Relaxed structures: In2PAs

A uniaxial stress strained In2PAs along [0001]. Positive strain is tensile. Indices refer to the conventional cell of the ordered crystal (R3m). On the cubic axes of the simpler crystal in which P and As aren't told apart, [0001] is of the type <111>. The atoms and the rest of the lattice relaxed, so that the only stress is the imposed one.

In2PAs (R3m), -1% uniaxial strain along [0001], relaxed in PBE (GPAW):
{"group": "R3m", "cell": {"a": 4.293, "c": 20.806}, "sites": [["As", "3a", 0, 0, 0.0001], ["In", "3a", 0, 0, 0.1277], ["In", "3a", 0, 0, 0.6228], ["P", "3a", 0, 0, 0.4994]]}

In2PAs (R3m), -0.5% uniaxial strain along [0001], relaxed in PBE (GPAW):
{"group": "R3m", "cell": {"a": 4.288, "c": 20.911}, "sites": [["As", "3a", 0, 0, 0.0002], ["In", "3a", 0, 0, 0.1275], ["In", "3a", 0, 0, 0.6227], ["P", "3a", 0, 0, 0.4996]]}

In2PAs (R3m), +0.5% uniaxial strain along [0001], relaxed in PBE (GPAW):
{"group": "R3m", "cell": {"a": 4.279, "c": 21.121}, "sites": [["As", "3a", 0, 0, 0.0005], ["In", "3a", 0, 0, 0.1272], ["In", "3a", 0, 0, 0.6223], ["P", "3a", 0, 0, 0.4999]]}

In2PAs (R3m), +1% uniaxial strain along [0001], relaxed in PBE (GPAW):
{"group": "R3m", "cell": {"a": 4.274, "c": 21.226}, "sites": [["As", "3a", 0, 0, 0.0007], ["In", "3a", 0, 0, 0.1271], ["In", "3a", 0, 0, 0.6222], ["P", "3a", 0, 0, 0.5001]]}

In2PAs (R3m), +1% uniaxial strain along [0001], other dimensions held, relaxed in PBE (GPAW):
{"group": "R3m", "cell": {"a": 4.282, "c": 21.226}, "sites": [["As", "3a", 0, 0, 0.0006], ["In", "3a", 0, 0, 0.1271], ["In", "3a", 0, 0, 0.6222], ["P", "3a", 0, 0, 0.5]]}
